Relaxed structures: AsP

Hydrostatic pressure was applied to AsP. The atoms and the lattice relaxed at each pressure.

AsP (P-3m1), relaxed in r2SCAN+D3(BJ) (our DFT code):
{"group": "P-3m1", "cell": {"a": 3.435, "c": 8.983}, "sites": [["As", "2d", "1/3", "2/3", 0.1832], ["P", "2d", "1/3", "2/3", 0.6727]]}

AsP (P-3m1), relaxed in rVV10 (our DFT code):
{"group": "P-3m1", "cell": {"a": 3.516, "c": 8.894}, "sites": [["As", "2d", "1/3", "2/3", 0.1806], ["P", "2d", "1/3", "2/3", 0.6715]]}

AsP (P-3m1), relaxed in LDA (GPAW) (doubtful: it relaxed to a cell whose proportions differ from the given one's by over 8%):
{"group": "P-3m1", "cell": {"a": 3.4, "c": 8.025}, "sites": [["As", "2d", "1/3", "2/3", 0.1758], ["P", "2d", "1/3", "2/3", 0.6591]]}

AsP (P-3m1), relaxed in r2SCAN+D4 (VASP):
{"group": "P-3m1", "cell": {"a": 3.434, "c": 9.18}, "sites": [["As", "2d", "1/3", "2/3", 0.1844], ["P", "2d", "1/3", "2/3", 0.6745]]}

AsP (P-3m1), relaxed in HSE06+D3(BJ) (our DFT code):
{"group": "P-3m1", "cell": {"a": 3.394, "c": 8.317}, "sites": [["As", "2d", "1/3", "2/3", 0.1782], ["P", "2d", "1/3", "2/3", 0.6658]]}

AsP (P-3m1), relaxed in vdW-DF-C09 (SIESTA) (doubtful: it relaxed to a cell whose proportions differ from the given one's by over 8%):
{"group": "P-3m1", "cell": {"a": 3.476, "c": 8.2}, "sites": [["As", "2d", "1/3", "2/3", 0.1776], ["P", "2d", "1/3", "2/3", 0.6576]]}

AsP (P-3m1), at 2 GPa, relaxed in r2SCAN+D3(BJ) (our DFT code):
{"group": "P-3m1", "cell": {"a": 3.411, "c": 8.232}, "sites": [["As", "2d", "1/3", "2/3", 0.1775], ["P", "2d", "1/3", "2/3", 0.665]]}

AsP (P-3m1), at 2 GPa, relaxed in rVV10 (our DFT code):
{"group": "P-3m1", "cell": {"a": 3.486, "c": 8.353}, "sites": [["As", "2d", "1/3", "2/3", 0.1763], ["P", "2d", "1/3", "2/3", 0.6658]]}

AsP (P-3m1), at 2 GPa, relaxed in r2SCAN+D4 (VASP):
{"group": "P-3m1", "cell": {"a": 3.415, "c": 8.305}, "sites": [["As", "2d", "1/3", "2/3", 0.1778], ["P", "2d", "1/3", "2/3", 0.6662]]}

AsP (P-3m1), at 2 GPa, relaxed in HSE06+D3(BJ) (our DFT code):
{"group": "P-3m1", "cell": {"a": 3.348, "c": 7.706}, "sites": [["As", "2d", "1/3", "2/3", 0.1733], ["P", "2d", "1/3", "2/3", 0.6559]]}

AsP (P-3m1), at 4 GPa, relaxed in r2SCAN+D3(BJ) (our DFT code):
{"group": "P-3m1", "cell": {"a": 3.378, "c": 7.967}, "sites": [["As", "2d", "1/3", "2/3", 0.1753], ["P", "2d", "1/3", "2/3", 0.6609]]}

AsP (P-3m1), at 4 GPa, relaxed in rVV10 (our DFT code):
{"group": "P-3m1", "cell": {"a": 3.453, "c": 8.098}, "sites": [["As", "2d", "1/3", "2/3", 0.1739], ["P", "2d", "1/3", "2/3", 0.6624]]}

AsP (P-3m1), at 4 GPa, relaxed in r2SCAN+D4 (VASP):
{"group": "P-3m1", "cell": {"a": 3.382, "c": 8.0}, "sites": [["As", "2d", "1/3", "2/3", 0.1752], ["P", "2d", "1/3", "2/3", 0.6619]]}

AsP (P-3m1), at 4 GPa, relaxed in HSE06+D3(BJ) (our DFT code):
{"group": "P-3m1", "cell": {"a": 3.317, "c": 7.569}, "sites": [["As", "2d", "1/3", "2/3", 0.1715], ["P", "2d", "1/3", "2/3", 0.6533]]}

AsP (P-3m1), at 6 GPa, relaxed in r2SCAN+D3(BJ) (our DFT code):
{"group": "P-3m1", "cell": {"a": 3.351, "c": 7.816}, "sites": [["As", "2d", "1/3", "2/3", 0.1736], ["P", "2d", "1/3", "2/3", 0.6586]]}

AsP (P-3m1), at 6 GPa, relaxed in rVV10 (our DFT code):
{"group": "P-3m1", "cell": {"a": 3.422, "c": 7.944}, "sites": [["As", "2d", "1/3", "2/3", 0.1723], ["P", "2d", "1/3", "2/3", 0.66]]}

AsP (P-3m1), at 6 GPa, relaxed in LDA (GPAW):
{"group": "P-3m1", "cell": {"a": 3.315, "c": 7.483}, "sites": [["As", "2d", "1/3", "2/3", 0.1698], ["P", "2d", "1/3", "2/3", 0.649]]}

AsP (P-3m1), at 6 GPa, relaxed in r2SCAN+D4 (VASP):
{"group": "P-3m1", "cell": {"a": 3.355, "c": 7.84}, "sites": [["As", "2d", "1/3", "2/3", 0.1735], ["P", "2d", "1/3", "2/3", 0.6594]]}

AsP (P-3m1), at 6 GPa, relaxed in HSE06+D3(BJ) (our DFT code):
{"group": "P-3m1", "cell": {"a": 3.294, "c": 7.485}, "sites": [["As", "2d", "1/3", "2/3", 0.1703], ["P", "2d", "1/3", "2/3", 0.6518]]}

AsP (P-3m1), at 6 GPa, relaxed in vdW-DF-C09 (SIESTA):
{"group": "P-3m1", "cell": {"a": 3.374, "c": 7.692}, "sites": [["As", "2d", "1/3", "2/3", 0.1715], ["P", "2d", "1/3", "2/3", 0.6496]]}
